Relaxed structures: CoAg2Al2

In CoAg2Al2, one Al atom in 10 (12-fold site) was replaced by Ga, Cd or In. All runs used one cell of 25 atoms, in which the atoms and the lattice relaxed.

CoAg2Al2 (I4mm), spin-polarized, relaxed in PBEsol:
{"group": "I4mm", "cell": {"a": 2.955, "c": 16.552}, "sites": [["Ag", "2a", 0, 0, 0.2072], ["Ag", "2a", 0, 0, 0.9944], ["Al", "2a", 0, 0, 0.3809], ["Al", "2a", 0, 0, 0.6045], ["Co", "2a", 0, 0, 0.8131]]}

CoAg2Al2 (I4mm), spin-polarized, relaxed in r2SCAN+rVV10:
{"group": "I4mm", "cell": {"a": 2.998, "c": 16.303}, "sites": [["Ag", "2a", 0, 0, 0.2073], ["Ag", "2a", 0, 0, 0.9943], ["Al", "2a", 0, 0, 0.3817], ["Al", "2a", 0, 0, 0.6046], ["Co", "2a", 0, 0, 0.8121]]}

CoAg2Al2 (I4mm), spin-polarized, relaxed in HSE06 (doubtful):
{"group": "I4mm", "cell": {"a": 3.069, "c": 16.291}, "sites": [["Ag", "2a", 0, 0, 0.2063], ["Ag", "2a", 0, 0, 0.9955], ["Al", "2a", 0, 0, 0.3829], ["Al", "2a", 0, 0, 0.6043], ["Co", "2a", 0, 0, 0.811]]}

Ga substituting for Al (12-fold site) in CoAg2Al2 (I4mm), 1 in 10, spin-polarized, relaxed in r2SCAN:
{"group": "I4", "cell": {"a": 6.714, "c": 16.499}, "sites": [["Ag", "2a", 0, 0, 0.5922], ["Ag", "2a", 0, 0, 0.8058], ["Ag", "8c", 0.1012, 0.3013, 0.3067], ["Ag", "8c", 0.1013, 0.3009, 0.092], ["Al", "2a", 0, 0, 0.4192], ["Al", "8c", 0.0982, 0.3003, 0.6955], ["Al", "8c", 0.1004, 0.2999, 0.9185], ["Co", "2a", 0, 0, 0.9869], ["Co", "8c", 0.1, 0.3008, 0.4874], ["Ga", "2a", 0, 0, 0.1956]]}

Ga substituting for Al (12-fold site) in CoAg2Al2 (I4mm), 1 in 10, spin-polarized, relaxed in PBEsol:
{"group": "I4", "cell": {"a": 6.578, "c": 16.736}, "sites": [["Ag", "2a", 0, 0, 0.5926], ["Ag", "2a", 0, 0, 0.8052], ["Ag", "8c", 0.1009, 0.3009, 0.0921], ["Ag", "8c", 0.1015, 0.3016, 0.3067], ["Al", "2a", 0, 0, 0.4196], ["Al", "8c", 0.0995, 0.301, 0.6955], ["Al", "8c", 0.1003, 0.2998, 0.919], ["Co", "2a", 0, 0, 0.9864], ["Co", "8c", 0.1001, 0.3005, 0.4866], ["Ga", "2a", 0, 0, 0.1962]]}

Ga substituting for Al (12-fold site) in CoAg2Al2 (I4mm), 1 in 10, spin-polarized, relaxed in HSE06 (doubtful):
{"group": "I4", "cell": {"a": 6.861, "c": 16.361}, "sites": [["Ag", "2a", 0, 0, 0.593], ["Ag", "2a", 0, 0, 0.8046], ["Ag", "8c", 0.1014, 0.3013, 0.3054], ["Ag", "8c", 0.1017, 0.3014, 0.0931], ["Al", "2a", 0, 0, 0.4176], ["Al", "8c", 0.0981, 0.3003, 0.6959], ["Al", "8c", 0.1003, 0.2999, 0.9171], ["Co", "2a", 0, 0, 0.9883], ["Co", "8c", 0.1003, 0.3007, 0.4887], ["Ga", "2a", 0, 0, 0.1957]]}

Cd substituting for Al (12-fold site) in CoAg2Al2 (I4mm), 1 in 10, spin-polarized, relaxed in r2SCAN:
{"group": "I4", "cell": {"a": 6.734, "c": 16.577}, "sites": [["Ag", "2a", 0, 0, 0.5916], ["Ag", "2a", 0, 0, 0.8063], ["Ag", "8c", 0.1015, 0.3061, 0.0903], ["Ag", "8c", 0.1043, 0.3077, 0.3084], ["Al", "2a", 0, 0, 0.4163], ["Al", "8c", 0.0979, 0.2988, 0.695], ["Al", "8c", 0.0993, 0.3002, 0.9194], ["Cd", "2a", 0, 0, 0.1981], ["Co", "2a", 0, 0, 0.9882], ["Co", "8c", 0.1008, 0.2973, 0.4867]]}

Cd substituting for Al (12-fold site) in CoAg2Al2 (I4mm), 1 in 10, spin-polarized, relaxed in PBEsol:
{"group": "I4", "cell": {"a": 6.566, "c": 16.946}, "sites": [["Ag", "2a", 0, 0, 0.2046], ["Ag", "2a", 0, 0, 0.9925], ["Ag", "8c", 0.1024, 0.3059, 0.4905], ["Ag", "8c", 0.1038, 0.3065, 0.7085], ["Al", "2a", 0, 0, 0.8164], ["Al", "8c", 0.0984, 0.2986, 0.3195], ["Al", "8c", 0.0989, 0.3005, 0.0957], ["Cd", "2a", 0, 0, 0.5982], ["Co", "2a", 0, 0, 0.3886], ["Co", "8c", 0.0998, 0.2972, 0.8857]]}

Cd substituting for Al (12-fold site) in CoAg2Al2 (I4mm), 1 in 10, spin-polarized, relaxed in HSE06 (doubtful):
{"group": "I4", "cell": {"a": 6.905, "c": 16.357}, "sites": [["Ag", "2a", 0, 0, 0.593], ["Ag", "2a", 0, 0, 0.8052], ["Ag", "8c", 0.1011, 0.3076, 0.0916], ["Ag", "8c", 0.104, 0.3106, 0.3068], ["Al", "2a", 0, 0, 0.414], ["Al", "8c", 0.0996, 0.2993, 0.9178], ["Al", "8c", 0.1006, 0.298, 0.6951], ["Cd", "2a", 0, 0, 0.1987], ["Co", "2a", 0, 0, 0.9911], ["Co", "8c", 0.1006, 0.2971, 0.4883]]}

In substituting for Al (12-fold site) in CoAg2Al2 (I4mm), 1 in 10, spin-polarized, relaxed in r2SCAN:
{"group": "I4", "cell": {"a": 6.74, "c": 16.678}, "sites": [["Ag", "2a", 0, 0, 0.2065], ["Ag", "2a", 0, 0, 0.9909], ["Ag", "8c", 0.1027, 0.3069, 0.4897], ["Ag", "8c", 0.1044, 0.308, 0.7092], ["Al", "2a", 0, 0, 0.8177], ["Al", "8c", 0.0944, 0.2984, 0.0953], ["Al", "8c", 0.0997, 0.2993, 0.3194], ["Co", "2a", 0, 0, 0.3883], ["Co", "8c", 0.1004, 0.2986, 0.8862], ["In", "2a", 0, 0, 0.5973]]}

In substituting for Al (12-fold site) in CoAg2Al2 (I4mm), 1 in 10, spin-polarized, relaxed in PBEsol:
{"group": "I4", "cell": {"a": 6.623, "c": 16.8}, "sites": [["Ag", "2a", 0, 0, 0.5915], ["Ag", "2a", 0, 0, 0.8054], ["Ag", "8c", 0.1029, 0.3067, 0.0899], ["Ag", "8c", 0.1045, 0.3077, 0.3093], ["Al", "2a", 0, 0, 0.4181], ["Al", "8c", 0.0947, 0.2993, 0.6953], ["Al", "8c", 0.0991, 0.2984, 0.9201], ["Co", "2a", 0, 0, 0.9882], ["Co", "8c", 0.0999, 0.2983, 0.4852], ["In", "2a", 0, 0, 0.1976]]}

In substituting for Al (12-fold site) in CoAg2Al2 (I4mm), 1 in 10, spin-polarized, relaxed in r2SCAN+rVV10:
{"group": "I4", "cell": {"a": 6.719, "c": 16.576}, "sites": [["Ag", "2a", 0, 0, 0.591], ["Ag", "2a", 0, 0, 0.8065], ["Ag", "8c", 0.1026, 0.3068, 0.0898], ["Ag", "8c", 0.1042, 0.3078, 0.3091], ["Al", "2a", 0, 0, 0.4173], ["Al", "8c", 0.0948, 0.2985, 0.6953], ["Al", "8c", 0.0997, 0.2992, 0.9191], ["Co", "2a", 0, 0, 0.9886], ["Co", "8c", 0.1004, 0.2986, 0.4865], ["In", "2a", 0, 0, 0.1973]]}

In substituting for Al (12-fold site) in CoAg2Al2 (I4mm), 1 in 10, spin-polarized, relaxed in HSE06 (doubtful):
{"group": "I4", "cell": {"a": 6.861, "c": 16.648}, "sites": [["Ag", "2a", 0, 0, 0.5919], ["Ag", "2a", 0, 0, 0.8056], ["Ag", "8c", 0.1026, 0.3078, 0.0903], ["Ag", "8c", 0.1041, 0.3092, 0.3081], ["Al", "2a", 0, 0, 0.4164], ["Al", "8c", 0.0957, 0.2985, 0.6956], ["Al", "8c", 0.0999, 0.2986, 0.9183], ["Co", "2a", 0, 0, 0.9898], ["Co", "8c", 0.1005, 0.2987, 0.4873], ["In", "2a", 0, 0, 0.1976]]}
